Relaxed structures: BeO

In BeO, one Be atom in 18 was replaced by Rh, Cd or Pt. All runs used one cell of 36 atoms, in which the atoms and the lattice relaxed.

Rh substituting for Be in BeO (P63mc), 1 in 18, spin-polarized, relaxed in HSE06 (VASP):
{"group": "R3m", "cell": {"a": 8.216, "c": 13.337}, "sites": [["Be", "3a", 0, 0, 0.4456], ["Be", "3a", 0, 0, 0.778], ["Be", "9b", 0.1029, 0.5514, 0.9485], ["Be", "9b", 0.1071, 0.5536, 0.6049], ["Be", "9b", 0.1098, 0.5549, 0.2787], ["Be", "18c", 0.003, 0.3297, 0.4451], ["O", "3a", 0, 0, 0.3168], ["O", "3a", 0, 0, 0.6517], ["O", "3a", 0, 0, 0.957], ["O", "9b", 0.0682, 0.5341, 0.8286], ["O", "9b", 0.1051, 0.5525, 0.4814], ["O", "9b", 0.1104, 0.5552, 0.152], ["O", "18c", 0.0002, 0.3305, 0.987], ["Rh", "3a", 0, 0, 0.1083]]}

Rh substituting for Be in BeO (P63mc), 1 in 18, spin-polarized, relaxed in PBEsol (VASP):
{"group": "R3m", "cell": {"a": 8.23, "c": 13.379}, "sites": [["Be", "3a", 0, 0, 0.1113], ["Be", "3a", 0, 0, 0.7792], ["Be", "9b", 0.1041, 0.552, 0.282], ["Be", "9b", 0.1067, 0.5533, 0.9389], ["Be", "9b", 0.1099, 0.555, 0.6118], ["Be", "18c", 0.0026, 0.3387, 0.4448], ["O", "3a", 0, 0, 0.2904], ["O", "3a", 0, 0, 0.6507], ["O", "3a", 0, 0, 0.985], ["O", "9b", 0.0689, 0.5345, 0.162], ["O", "9b", 0.1057, 0.5528, 0.815], ["O", "9b", 0.1103, 0.5551, 0.4853], ["O", "18c", 0.0003, 0.3307, 0.3202], ["Rh", "3a", 0, 0, 0.4409]]}

Rh substituting for Be in BeO (P63mc), 1 in 18, spin-polarized, relaxed in r2SCAN (VASP):
{"group": "R3m", "cell": {"a": 8.238, "c": 13.38}, "sites": [["Be", "3a", 0, 0, 0.1112], ["Be", "3a", 0, 0, 0.7791], ["Be", "9b", 0.1029, 0.5515, 0.2817], ["Be", "9b", 0.1071, 0.5536, 0.9384], ["Be", "9b", 0.1097, 0.5549, 0.6121], ["Be", "18c", 0.0029, 0.3298, 0.7784], ["O", "3a", 0, 0, 0.2902], ["O", "3a", 0, 0, 0.65], ["O", "3a", 0, 0, 0.985], ["O", "9b", 0.0675, 0.5338, 0.162], ["O", "9b", 0.1051, 0.5525, 0.8149], ["O", "9b", 0.1103, 0.5552, 0.4853], ["O", "18c", 0.0002, 0.3305, 0.3203], ["Rh", "3a", 0, 0, 0.4417]]}

Cd substituting for Be in BeO (P63mc), 1 in 18, relaxed in HSE06 (VASP):
{"group": "R3m", "cell": {"a": 8.231, "c": 13.371}, "sites": [["Be", "3a", 0, 0, 0.1114], ["Be", "3a", 0, 0, 0.779], ["Be", "9b", 0.1022, 0.5511, 0.2821], ["Be", "9b", 0.1065, 0.5533, 0.9366], ["Be", "9b", 0.1097, 0.5548, 0.6125], ["Be", "18c", 0.0028, 0.3283, 0.7788], ["Cd", "3a", 0, 0, 0.4403], ["O", "3a", 0, 0, 0.2875], ["O", "3a", 0, 0, 0.6507], ["O", "3a", 0, 0, 0.9853], ["O", "9b", 0.0658, 0.5329, 0.1629], ["O", "9b", 0.1037, 0.5519, 0.8141], ["O", "9b", 0.1103, 0.5552, 0.4856], ["O", "18c", 0.0005, 0.3299, 0.3206]]}

Cd substituting for Be in BeO (P63mc), 1 in 18, relaxed in PBEsol (VASP):
{"group": "R3m", "cell": {"a": 8.25, "c": 13.414}, "sites": [["Be", "3a", 0, 0, 0.1114], ["Be", "3a", 0, 0, 0.7792], ["Be", "9b", 0.103, 0.5515, 0.2823], ["Be", "9b", 0.1061, 0.5531, 0.9369], ["Be", "9b", 0.1097, 0.5548, 0.6123], ["Be", "18c", 0.0028, 0.3288, 0.7786], ["Cd", "3a", 0, 0, 0.4399], ["O", "3a", 0, 0, 0.2874], ["O", "3a", 0, 0, 0.6511], ["O", "3a", 0, 0, 0.9852], ["O", "9b", 0.0661, 0.533, 0.163], ["O", "9b", 0.104, 0.552, 0.8141], ["O", "9b", 0.1102, 0.5551, 0.4856], ["O", "18c", 0.0006, 0.3299, 0.3206]]}

Cd substituting for Be in BeO (P63mc), 1 in 18, relaxed in r2SCAN (VASP):
{"group": "R3m", "cell": {"a": 8.253, "c": 13.414}, "sites": [["Be", "3a", 0, 0, 0.4457], ["Be", "3a", 0, 0, 0.7779], ["Be", "9b", 0.1022, 0.5511, 0.9487], ["Be", "9b", 0.1066, 0.5533, 0.6033], ["Be", "9b", 0.1095, 0.5548, 0.2792], ["Be", "18c", 0.0027, 0.3282, 0.4455], ["Cd", "3a", 0, 0, 0.1069], ["O", "3a", 0, 0, 0.3172], ["O", "3a", 0, 0, 0.6519], ["O", "3a", 0, 0, 0.9542], ["O", "9b", 0.0656, 0.5328, 0.8296], ["O", "9b", 0.1037, 0.5518, 0.4809], ["O", "9b", 0.1102, 0.5551, 0.1522], ["O", "18c", 0.0005, 0.3299, 0.9873]]}

Pt substituting for Be in BeO (P63mc), 1 in 18, spin-polarized, relaxed in HSE06 (VASP):
{"group": "R3m", "cell": {"a": 8.179, "c": 13.504}, "sites": [["Be", "3a", 0, 0, 0.1122], ["Be", "3a", 0, 0, 0.7808], ["Be", "9b", 0.1034, 0.5517, 0.9355], ["Be", "9b", 0.1073, 0.5537, 0.2839], ["Be", "9b", 0.1096, 0.5548, 0.6131], ["Be", "18c", 0.0005, 0.3295, 0.779], ["O", "3a", 0, 0, 0.2778], ["O", "3a", 0, 0, 0.655], ["O", "3a", 0, 0, 0.9859], ["O", "9b", 0.0761, 0.538, 0.1655], ["O", "9b", 0.1021, 0.551, 0.8133], ["O", "9b", 0.1098, 0.5549, 0.4868], ["O", "18c", 0.0015, 0.3308, 0.3209], ["Pt", "3a", 0, 0, 0.4272]]}

Pt substituting for Be in BeO (P63mc), 1 in 18, spin-polarized, relaxed in PBEsol (VASP):
{"group": "R3m", "cell": {"a": 8.194, "c": 13.55}, "sites": [["Be", "3a", 0, 0, 0.4476], ["Be", "3a", 0, 0, 0.7787], ["Be", "9b", 0.1028, 0.5514, 0.6029], ["Be", "9b", 0.108, 0.554, 0.951], ["Be", "9b", 0.1097, 0.5549, 0.2794], ["Be", "18c", 0.0029, 0.3362, 0.1119], ["O", "3a", 0, 0, 0.3219], ["O", "3a", 0, 0, 0.6525], ["O", "3a", 0, 0, 0.9445], ["O", "9b", 0.0769, 0.5384, 0.8326], ["O", "9b", 0.1027, 0.5513, 0.4802], ["O", "9b", 0.1097, 0.5549, 0.1534], ["O", "18c", 0.0014, 0.3311, 0.9875], ["Pt", "3a", 0, 0, 0.0921]]}

Pt substituting for Be in BeO (P63mc), 1 in 18, spin-polarized, relaxed in r2SCAN (VASP):
{"group": "R3m", "cell": {"a": 8.2, "c": 13.557}, "sites": [["Be", "3a", 0, 0, 0.4475], ["Be", "3a", 0, 0, 0.7786], ["Be", "9b", 0.1031, 0.5516, 0.6022], ["Be", "9b", 0.1075, 0.5537, 0.9506], ["Be", "9b", 0.1095, 0.5548, 0.2798], ["Be", "18c", 0.0003, 0.3298, 0.4456], ["O", "3a", 0, 0, 0.3216], ["O", "3a", 0, 0, 0.6525], ["O", "3a", 0, 0, 0.9444], ["O", "9b", 0.0758, 0.5379, 0.8325], ["O", "9b", 0.1022, 0.5511, 0.48], ["O", "9b", 0.1097, 0.5549, 0.1533], ["O", "18c", 0.0015, 0.3309, 0.9876], ["Pt", "3a", 0, 0, 0.0928]]}
